Tetragonal BiTaSe4 from first principles

This crystal was derived from BiVO4 (Cmmm; itself made from GeO2 by substitution) by replacing V by Ta, then replacing O by Se, then relaxing it anew from a structure of space group I41/a.

Method
PBE: plane-wave DFT (VASP), gave the structure
HSE03: hybrid DFT (VASP), at the PBE geometry
PET-MAD-S 1.6: machine-learned potential, relaxed for itself

Computing times, on virtual CPUs of a shared server
Method | k-points | One run
PBE (VASP) | 5×5×5 | 4.4 min on 2 CPUs
r2SCAN (VASP) | 5×5×5 | 4 min on 6 CPUs
HSE03 (VASP) | 3×3×3 | 6.5 min on 16 CPUs
PET-MAD-S 1.6 | n/a | under 1 s on 1 CPU
One run is the wall time to compute the 12-atom cell from scratch, at fixed geometry with those k-points, plus any analysis of its bands, orbitals and charges, which differs between methods.

A machine-learned potential finds that this structure, once disturbed, distorts and gains at least 99 meV per atom. The HSE03 k-mesh misses a band edge, which was reached by a step of 0.18 eV along the PBE bands. Spin-orbit coupling is left out of the properties listed below, though the crystal holds Bi. In PBE, the conduction edge lies off the points of symmetry and was only roughly located, which at times puts the electron mass 10% or more off.

Structure
The crystal is tetragonal (I41/a). Its primitive cell in POSCAR format:
BiTaSe4
1.0
-6.6181 0 0
0 6.6181 0
3.3091 -3.3091 -7.7639
Se Ta Bi
8 2 2
Direct
0.4278 0.3092 0.1631
0.0592 0.9853 0.6631
0.6039 0.6778 0.6631
0.7353 0.8539 0.1631
0.0147 0.3961 0.3369
0.1461 0.5722 0.8369
0.3222 0.9408 0.3369
0.6908 0.2647 0.8369
0.5 0.5 0
0.25 0.75 0.5
0 0 0
0.75 0.25 0.5

Properties
Method | Band gap (eV) | Formation energy (eV/atom) | Volume per atom (Å³) | Harmonic-mean electron mass (m_e)
PBE | 0.52 | −0.344 | 28.34 | 0.648
HSE03 | 0.88 | n/a | n/a | n/a
PET-MAD-S 1.6 | n/a | −0.449 | 27.36 | n/a

In PBE the gap is nearly direct; the valence edge is mainly Se p; the conduction edge is mainly Ta d and Bi p.

Stability
At 0 K, PET-MAD-S 1.6 finds it unstable against strain. In PBE another structure, of space group C2/c, lies 136 meV/atom lower.